Crystal record: BiSb3Se6 (C2/c)

BiSb3Se6 was derived from BiSb3Te6 (Imm2; itself made from Sb2Te3 by substitution) by rearranging the Sb and Bi atoms into a pattern of space group C2/c, then replacing Te by Se.

PBEsol: plane-wave DFT (VASP), gave the structure
HSE06: hybrid DFT (VASP), at the PBEsol geometry

Computing times, on virtual CPUs of a shared Intel Xeon server
Method | k-points | One run
PBEsol (VASP) | 4×5×4 | 2.4 min on 8 CPUs
r2SCAN (VASP) | 4×5×4 | 4.8 min on 8 CPUs
HSE06 (VASP) | 4×6×4 | 87 min on 16 CPUs
One run is the wall time to compute the 20-atom cell from scratch, at fixed geometry with those k-points, plus any analysis of its bands, orbitals and charges, which differs between methods. HSE06 (VASP) takes its exact exchange from every second k-point along each axis.

A machine-learned potential finds that this structure, once disturbed, distorts and gains at least 156 meV per atom. HSE06 tends to make a metal's bands too wide and its moments too large, so a GGA is often nearer to measurement. The density of states is a broadened average over interpolated bands, and can be 20% or more from the value at the Fermi level itself.

The crystal is monoclinic (C2/c). Its primitive cell in POSCAR format:
BiSb3Se6
1.0
4.6214 6.2847 0
3.3805 -5.416 0
-2.3107 -3.1423 -10.8299
Sb Bi Se
6 2 12
Direct
0.3487 0.75 0.1973
0.8506 0.25 0.2012
0.5604 0.75 0.6208
0.4423 0.25 0.3847
0.1521 0.75 0.8042
0.654 0.25 0.8081
0.0568 0.25 0.6135
0.946 0.75 0.3919
0.4046 0.5031 0.8002
0.8956 0.9969 0.8002
0.1072 0.0031 0.2053
0.5981 0.4969 0.2053
0.3121 0.9965 0.6155
0.8034 0.5035 0.6155
0.1993 0.4965 0.3899
0.6906 0.0035 0.3899
0.0014 0.5 0.0027
0.5014 0 0.0027
0.7547 0.75 0.0094
0.248 0.25 0.996

Property | Method and value
Formation energy (eV/atom) | PBEsol gives −0.088
Volume per atom (Å³) | PBEsol gives 25.06
Density of states within 0.4 eV of E_F (states/eV per atom) | PBEsol gives 0.43, HSE06 gives 0.32

It has no band gap in PBEsol, and the states at the Fermi level are mainly Se p and Sb p. It has none in HSE06 either. The machine-learned potential MACE-MPA-0 has no result, as it relaxes the crystal to another structure.